Cubic K7LiO4 from first principles

K7LiO4 was built from Li2O (Fm-3m) by replacing 87.5% of the Li by K in an ordered pattern.

Method
We optimised the atoms and lattice with plane-wave HSE06 in our DFT code, keeping the symmetry. For comparison we relaxed it with r2SCAN (our DFT code) and the machine-learned potential MACE-MPA-0.

Computing times, on virtual CPUs of a shared AMD EPYC server
Method | k-points | One run
HSE06 (our DFT code) | 5×5×5 | 67 s on 4 CPUs
HSE06 (VASP) | 3×3×3 | not given
r2SCAN (our DFT code) | 5×5×5 | 35 s on 1 CPU
LAK (VASP) | 5×5×5 | not given
HSE06+BSE (VASP) | 5×5×5 | not given
MACE-MPA-0 | n/a | under 1 s on 1 CPU
One run is the wall time to compute the 12-atom cell from scratch, at fixed geometry with those k-points, plus any analysis of its bands, orbitals and charges, which differs between methods. Semilocal runs correct the energies, forces and stresses of HSE06 (VASP) for a coarse k-mesh, and a single run's time leaves them out. The time of a method with +BSE in its name includes its semilocal bands and screening, but not the run whose gap it borrows.

A machine-learned potential finds that this structure, once disturbed, distorts and gains at least 87 meV per atom.

Structure
The crystal is cubic (P-43m). Its primitive cell in fractional coordinates:
a, b, c = 6.247, 6.247, 6.247 Å; α, β, γ = 90°, 90°, 90°
K 0.75 0.25 0.25
K 0.75 0.75 0.75
K 0.25 0.25 0.75
K 0.25 0.75 0.25
K 0.25 0.75 0.75
K 0.75 0.75 0.25
K 0.75 0.25 0.75
Li 0.25 0.25 0.25
O 0.0111 0.0111 0.0111
O 0.0111 0.4889 0.4889
O 0.4889 0.0111 0.4889
O 0.4889 0.4889 0.0111

Stability
At 0 K, PBEsol in our DFT code finds it unstable, with imaginary vibration at the zone centre (down to 183i cm⁻¹).

Properties
Property | Method and value
Band gap (eV) | HSE06 gives 3.14, r2SCAN gives 2.27
Formation energy (eV/atom) | HSE06 gives −0.963, r2SCAN gives −1.148, MACE-MPA-0 gives −1.094
Volume per atom (Å³) | HSE06 gives 20.31, r2SCAN gives 20.09, MACE-MPA-0 gives 21.42
Harmonic-mean electron mass (m_e) | r2SCAN gives 0.427

In HSE06 the gap is direct in this ordered cell; the valence edge is mainly O p; the conduction edge is mainly K s and O s. The hybrid TPSSh in the program VASP has no result, as it failed a test of convergence. Excitons were added by the Bethe-Salpeter equation (HSE06+BSE, in VASP), on r2SCAN bands moved rigidly to the gap of HSE06. A supercell's folded zone can make an indirect gap and its exciton count as direct. In tests, such excitons' binding energies lay 10 to 90% above those of published calculations. The ions are held still. In a polar crystal their screening weakens the real binding, at times severalfold if it is well under 1 eV. In HSE06+BSE, the lowest direct exciton's binding energy is 0.71 eV. The binding energy counts from the smallest direct gap, and that exciton is dark or weak.